Relaxed structures: WTe2

In WTe2, one W atom in 8 was replaced by Mg, Mn or Pb. All runs used one cell of 24 atoms, in which the atoms and the lattice relaxed.

Mg substituting for W in WTe2 (P63/mmc), 1 in 8, relaxed in r2SCAN+rVV10:
{"group": "P-6m2", "cell": {"a": 7.112, "c": 14.417}, "sites": [["Mg", "1a", 0, 0, 0], ["Te", "2g", 0, 0, 0.3763], ["Te", "2i", "2/3", "1/3", 0.1072], ["Te", "6n", 0.1684, 0.3368, 0.1376], ["Te", "6n", 0.5002, 0.0005, 0.3754], ["W", "1f", "2/3", "1/3", 0.5], ["W", "3j", 0.0617, 0.5309, 0], ["W", "3k", 0.1673, 0.3346, 0.5]]}

Mg substituting for W in WTe2 (P63/mmc), 1 in 8, relaxed in rVV10:
{"group": "P-6m2", "cell": {"a": 7.225, "c": 14.478}, "sites": [["Mg", "1a", 0, 0, 0], ["Te", "2g", 0, 0, 0.3748], ["Te", "2i", "2/3", "1/3", 0.1089], ["Te", "6n", 0.1684, 0.3368, 0.1396], ["Te", "6n", 0.5003, 0.0006, 0.3737], ["W", "1f", "2/3", "1/3", 0.5], ["W", "3j", 0.0631, 0.5316, 0], ["W", "3k", 0.1675, 0.335, 0.5]]}

Mn substituting for W in WTe2 (P63/mmc), 1 in 8, spin-polarized, relaxed in r2SCAN+rVV10:
{"group": "P-6m2", "cell": {"a": 7.113, "c": 14.181}, "sites": [["Mn", "1a", 0, 0, 0], ["Te", "2g", 0, 0, 0.3738], ["Te", "2i", "2/3", "1/3", 0.1247], ["Te", "6n", 0.1667, 0.3334, 0.1267], ["Te", "6n", 0.5001, 0.0002, 0.3735], ["W", "1f", "2/3", "1/3", 0.5], ["W", "3j", 0.0039, 0.5019, 0], ["W", "3k", 0.1669, 0.3338, 0.5]]}

Mn substituting for W in WTe2 (P63/mmc), 1 in 8, spin-polarized, relaxed in rVV10:
{"group": "P-6m2", "cell": {"a": 7.216, "c": 14.157}, "sites": [["Mn", "1a", 0, 0, 0], ["Te", "2g", 0, 0, 0.3709], ["Te", "2i", "2/3", "1/3", 0.1335], ["Te", "6n", 0.0005, 0.5002, 0.371], ["Te", "6n", 0.1622, 0.3244, 0.1233], ["W", "1f", "2/3", "1/3", 0.5], ["W", "3j", 0.5066, 0.0132, 0], ["W", "3k", 0.1664, 0.3328, 0.5]]}

Pb substituting for W in WTe2 (P63/mmc), 1 in 8, spin-polarized, relaxed in r2SCAN+rVV10:
{"group": "P-6m2", "cell": {"a": 7.208, "c": 14.362}, "sites": [["Pb", "1a", 0, 0, 0], ["Te", "2g", 0, 0, 0.3769], ["Te", "2i", "2/3", "1/3", 0.1108], ["Te", "6n", 0.1812, 0.3624, 0.1395], ["Te", "6n", 0.5004, 0.0007, 0.3765], ["W", "1f", "2/3", "1/3", 0.5], ["W", "3j", 0.0446, 0.5223, 0], ["W", "3k", 0.167, 0.334, 0.5]]}

Pb substituting for W in WTe2 (P63/mmc), 1 in 8, spin-polarized, relaxed in rVV10 (doubtful):
{"group": "P-6m2", "cell": {"a": 7.316, "c": 14.478}, "sites": [["Pb", "1a", 0, 0, 0], ["Te", "2g", 0, 0, 0.3754], ["Te", "2i", "2/3", "1/3", 0.1098], ["Te", "6n", 0.1793, 0.3585, 0.1425], ["Te", "6n", 0.5004, 0.0008, 0.3751], ["W", "1f", "2/3", "1/3", 0.5], ["W", "3j", 0.0573, 0.5286, 0], ["W", "3k", 0.1671, 0.3342, 0.5]]}
